Y2Co2CPb2 (C2/m)

Y2Co2CPb2 was modelled from Y2Co2CSn2 (C2/m) by replacing Sn by Pb.

Structure relaxed by PBEsol in the program VASP. Relaxed separately: the machine-learned potential PET-OMat-S and r2SCAN (VASP).

Computing times, on virtual CPUs of a shared AMD EPYC server
Method | k-points | One run
PBEsol (VASP) | 10×10×10 | 3.6 min on 16 CPUs
r2SCAN (VASP) | 10×10×10 | 9.5 min on 16 CPUs
PET-OMat-S | n/a | under 1 s on 1 CPU
One run is the wall time to compute the 7-atom cell from scratch, at fixed geometry with those k-points, plus any analysis of its bands, orbitals and charges, which differs between methods.

The properties listed below are for a state with no moment on Co. The formation energy's elemental references include diamond-cubic C. The density of states is a broadened average over interpolated bands, and can be 20% or more from the value at the Fermi level itself.

Formation energy (eV/atom): PBEsol gives −0.318, PET-OMat-S gives −0.280
Volume per atom (Å³): PBEsol gives 18.80, PET-OMat-S gives 19.69, r2SCAN gives 19.43
Bulk modulus (GPa): PET-OMat-S gives 74
Density of states at E_F (states/eV per atom): PBEsol gives 0.68, r2SCAN gives 0.60

It has no band gap in PBEsol.

At 0 K, PET-OMat-S finds no imaginary vibration in a supercell of 56 atoms.

The crystal is monoclinic (C2/m). Its primitive cell in POSCAR format:
Y2Co2CPb2
1.0
0 -3.8219 0
-5.649 1.911 -0.1325
-1.3981 1.911 -6.129
C Co Y Pb
1 2 2 2
Direct
0 0 0
0.8297 0.7027 0.9566
0.1703 0.2973 0.0434
0.5399 0.8257 0.2542
0.4601 0.1743 0.7458
0.8303 0.346 0.3147
0.1697 0.654 0.6853